Tetragonal TiSnS4 from first principles

TiSnS4 was built from HfSnS4 (P-4m2; itself made from HfO2 by substitution) by replacing Hf by Ti.

VASP relaxed the cell in PBE, with PBE PAW potentials (S, Ti_sv, Sn_d), a 450 eV cutoff, Gaussian smearing of 0.1 eV.

Computing times, on virtual CPUs of a shared server
Method | k-points | One run
PBE (VASP) | 9×9×6 | 3.7 min on 1 CPU
One run is the wall time to compute the 6-atom cell from scratch, at fixed geometry with those k-points, plus any analysis of its bands, orbitals and charges, which differs between methods.

A machine-learned potential finds that this structure, once disturbed, distorts and gains at least 67 meV per atom. The density of states is a broadened average over interpolated bands, and can be 20% or more from the value at the Fermi level itself. The orbitals' densities at the program's own Fermi level add up to more than the PBE density of states. Two such values in three are over 10% too low, and some by half. The formation energy's elemental references include the S8 molecule.

The crystal is tetragonal (P-4m2). Its primitive cell in POSCAR format:
TiSnS4
1.0
4.2532 0 0
0 4.2532 0
0 0 6.9247
S Sn Ti
4 1 1
Direct
0 0.5 0.6957
0.5 0 0.8471
0.5 0 0.3043
0 0.5 0.1529
0.5 0.5 0.5
0 0 0

Method | Formation energy (eV/atom) | Volume per atom (Å³) | Density of states at E_F (states/eV per atom)
PBE | −0.557 | 20.88 | 0.07

It has no band gap in PBE, and the states at the Fermi level are mainly S p. Local-orbital PBEsol in the program SIESTA disagrees on the formation energy, giving −0.732 eV/atom. The machine-learned potential PET-MAD-S 1.6 has no result, as its cell changes shape by over a third as it relaxes.